Crystal record: AgAuF4 (Pmmn)

This crystal was built from AuF2 (C2/m) by making a 2 + 2 superlattice of Au and Ag (001) planes.

How was it computed?
Structure relaxed by r2SCAN+D3(BJ) in the program VASP. Also run on that structure: PBEsol+D3 (GPAW). Relaxed separately: rev-vdW-DF2 (VASP).

Computing times, on virtual CPUs of a shared Intel Xeon server
Method | k-points | One run
r2SCAN+D3(BJ) (VASP) | 9×6×3 | not given
rev-vdW-DF2 (VASP) | 9×6×3 | not given
PBEsol+D3 (GPAW) | 9×6×3 | 3.9 min on 2 CPUs
SCAN+rVV10 (VASP) | 9×6×3 | not given
One run is the wall time to compute the 12-atom cell from scratch, at fixed geometry with those k-points, plus any analysis of its bands, orbitals and charges, which differs between methods.

A machine-learned potential finds that this structure, once disturbed, distorts and gains at least 21 meV per atom. The density of states is a broadened average over interpolated bands, and can be 20% or more from the value at the Fermi level itself.

What does the calculation predict?
Formation energy (eV/atom): r2SCAN+D3(BJ) gives −1.070, rev-vdW-DF2 gives −0.989
Volume per atom (Å³): r2SCAN+D3(BJ) gives 14.70, rev-vdW-DF2 gives 15.33
Density of states within 0.4 eV of E_F (states/eV per atom): r2SCAN+D3(BJ) gives 0.43, rev-vdW-DF2 gives 0.49, PBEsol+D3 gives 0.49

It has no band gap in r2SCAN+D3(BJ), and the states at the Fermi level are mainly Ag d, F p and Au d. r2SCAN+D3(BJ) in the program GPAW has no result, as its relaxation didn't settle in 14 steps.

What has been measured?
A sample of this composition has been made, with a cell that fits I4/mcm (Graudejus et al., 2000).

Where are the atoms?
The crystal is orthorhombic (Pmmn). Its primitive cell in extended XYZ format, in Å:
12
Lattice="0 -3.4285 0 -4.5607 0 -0.0005 0.0013 0 -11.2795" pbc="T T T"
F 0.001 -1.714 -9.871
F 0.001 -1.714 -4.535
F -2.28 0 -1.501
F -2.28 0 -7.327
F -2.279 0 -9.868
F -2.28 0 -3.925
F 0 -1.714 -1.133
F 0.001 -1.714 -6.959
Ag 0.001 0 -11.144
Ag -2.279 -1.714 -8.595
Au 0.001 0 -5.753
Au -2.28 -1.714 -2.707